Crystal record: HfV3Mg2C2 (P3m1)

HfV3Mg2C2 was built from HfV3In2C2 (P3m1) by replacing In by Pb, then replacing Pb by Mg.

How was it computed?
The geometry is from r2SCAN (VASP, 520 eV cutoff) under symmetry constraints. Single-point runs followed with RPA@r2SCAN (VASP). Values from PBEsol (VASP) follow a separate relaxation.

Computing times, on virtual CPUs of a shared Intel Xeon server
Method | k-points | One run
r2SCAN (VASP) | 14×14×3 | not given
r2SCAN (GPAW) | 14×14×3 | 3.5 min on 8 CPUs
PBEsol (VASP) | 14×14×3 | not given
MS1 (VASP) | 14×14×3 | not given
RPA@r2SCAN (VASP) | n/a | not given
PBEsol+DMFT (w2dynamics) | 14×14×4 | not given
One run is the wall time to compute the 8-atom cell from scratch, at fixed geometry with those k-points, plus any analysis of its bands, orbitals and charges, which differs between methods. The RPA's time for a cell covers about twenty starts of its program, on the primitive cell and several k-meshes, which count as one run. DMFT's k-points and times are for primitive cells, which can have fewer atoms, and one run covers its bands and all the iterations of its loop.

The formation energy's elemental references include diamond-cubic C. The RPA's numerical error is about 5 meV per atom in a crystal with a clear gap and 15 in one without, or at times three times that, so it doesn't resolve smaller differences. The density of states is a broadened average over interpolated bands, and can be 20% or more from the value at the Fermi level itself. A review of the runs doubts the density of states, as the average over energy may be far from the value at the Fermi level itself, and can even change the other way.

What does the calculation predict?
Method | Formation energy (eV/atom) | Volume per atom (Å³) | Density of states at E_F (states/eV per atom)
r2SCAN | −0.341 | 14.54 | 0.68
PBEsol | −0.302 | 14.28 | 0.75
RPA@r2SCAN | −0.283 | n/a | n/a

It has no band gap in r2SCAN, and the states at the Fermi level are mainly V d. Dynamical mean-field theory (PBEsol+DMFT in w2dynamics; U = 4.9 eV and J = 0.64 eV on V d) describes the paramagnet at 600 K. Such results depend on U and J. The paramagnet is a Fermi liquid. It has a mass enhancement of 1.2 and no large unscreened d moment.

What is known of its stability?
At 0 K, the machine-learned potential PET-OMat-S finds no imaginary vibration in a supercell of 32 atoms.

Where are the atoms?
data_HfV3Mg2C2
_symmetry_space_group_name_H-M 'P3m1'
_symmetry_Int_Tables_number 156
_cell_length_a 3.06
_cell_length_b 3.06
_cell_length_c 14.341
_cell_angle_alpha 90
_cell_angle_beta 90
_cell_angle_gamma 120
loop_
_atom_site_label
_atom_site_fract_x
_atom_site_fract_y
_atom_site_fract_z
C1 0.6667 0.3333 0.4249
C2 0.6667 0.3333 0.9013
V1 0 0 0.3564
V2 0.3333 0.6667 0.4939
V3 0.3333 0.6667 0.8323
Mg1 0 0 0.6641
Mg2 0.3333 0.6667 0.1858
Hf1 0 0 0.9979